Relaxed structures: InGaSb2

In InGaSb2, every Sb atom was replaced by P or As. Each began in the structure of InGaSb2, and the atoms and the lattice relaxed within its symmetry.

InGaAs2 (P-4m2), held on the lattice of InGaSb2, relaxed in PBE (VASP):
{"group": "P-4m2", "cell": {"a": 4.54, "c": 6.443}, "sites": [["As", "2g", 0, 0.5, 0.2658], ["Ga", "1c", 0.5, 0.5, 0.5], ["In", "1a", 0, 0, 0]]}
